Relaxed structures: IrPdNi2Si4

Biaxial strain was applied to IrPdNi2Si4 in the (010) plane. Positive strain is tensile. Indices refer to the conventional cell of the ordered crystal (Pm). The atoms and the rest of the lattice relaxed, so that the only stress is the imposed one.

IrPdNi2Si4 (Pm), -2% biaxial strain in the (010) plane, relaxed in PBEsol (VASP):
{"group": "Pm", "cell": {"a": 5.152, "b": 3.493, "c": 5.779, "beta": 90.27}, "sites": [["Ir", "1b", 0.9942, 0.5, 0.8046], ["Ni", "1a", 0.5083, 0, 0.3091], ["Ni", "1b", 0.4895, 0.5, 0.6929], ["Pd", "1a", 0.006, 0, 0.1945], ["Si", "1a", 0.1906, 0, 0.5847], ["Si", "1a", 0.6694, 0, 0.908], ["Si", "1b", 0.3382, 0.5, 0.086], ["Si", "1b", 0.8039, 0.5, 0.4203]]}

IrPdNi2Si4 (Pm), -1% biaxial strain in the (010) plane, relaxed in PBEsol (VASP):
{"group": "Pm", "cell": {"a": 5.205, "b": 3.448, "c": 5.838, "beta": 90.27}, "sites": [["Ir", "1b", 0.9951, 0.5, 0.8043], ["Ni", "1a", 0.5072, 0, 0.3086], ["Ni", "1b", 0.4904, 0.5, 0.6927], ["Pd", "1a", 0.0049, 0, 0.1954], ["Si", "1a", 0.1912, 0, 0.5816], ["Si", "1a", 0.6707, 0, 0.9112], ["Si", "1b", 0.3369, 0.5, 0.0824], ["Si", "1b", 0.8035, 0.5, 0.4239]]}

IrPdNi2Si4 (Pm), +1% biaxial strain in the (010) plane, relaxed in PBEsol (VASP):
{"group": "Pm", "cell": {"a": 5.31, "b": 3.349, "c": 5.956, "beta": 90.27}, "sites": [["Ir", "1b", 0.997, 0.5, 0.8037], ["Ni", "1a", 0.5054, 0, 0.3083], ["Ni", "1b", 0.4919, 0.5, 0.692], ["Pd", "1a", 0.003, 0, 0.1973], ["Si", "1a", 0.1925, 0, 0.5756], ["Si", "1a", 0.6732, 0, 0.9169], ["Si", "1b", 0.3345, 0.5, 0.0757], ["Si", "1b", 0.8025, 0.5, 0.4305]]}

IrPdNi2Si4 (Pm), +2% biaxial strain in the (010) plane, relaxed in PBEsol (VASP):
{"group": "Pm", "cell": {"a": 5.363, "b": 3.297, "c": 6.015, "beta": 90.27}, "sites": [["Ir", "1b", 0.9977, 0.5, 0.8035], ["Ni", "1a", 0.5045, 0, 0.3082], ["Ni", "1b", 0.4925, 0.5, 0.6916], ["Pd", "1a", 0.0023, 0, 0.1983], ["Si", "1a", 0.1932, 0, 0.5727], ["Si", "1a", 0.6745, 0, 0.9194], ["Si", "1b", 0.3333, 0.5, 0.0727], ["Si", "1b", 0.8019, 0.5, 0.4337]]}

IrPdNi2Si4 (Pm), +2% biaxial strain in the (010) plane, other dimensions held, relaxed in PBEsol (VASP):
{"group": "Pm", "cell": {"a": 5.363, "b": 3.401, "c": 6.015, "beta": 90.27}, "sites": [["Ir", "1b", 0.9984, 0.5, 0.8024], ["Ni", "1a", 0.5037, 0, 0.3068], ["Ni", "1b", 0.4934, 0.5, 0.694], ["Pd", "1a", 0.0016, 0, 0.198], ["Si", "1a", 0.1926, 0, 0.577], ["Si", "1a", 0.6763, 0, 0.916], ["Si", "1b", 0.3324, 0.5, 0.0755], ["Si", "1b", 0.8016, 0.5, 0.4303]]}
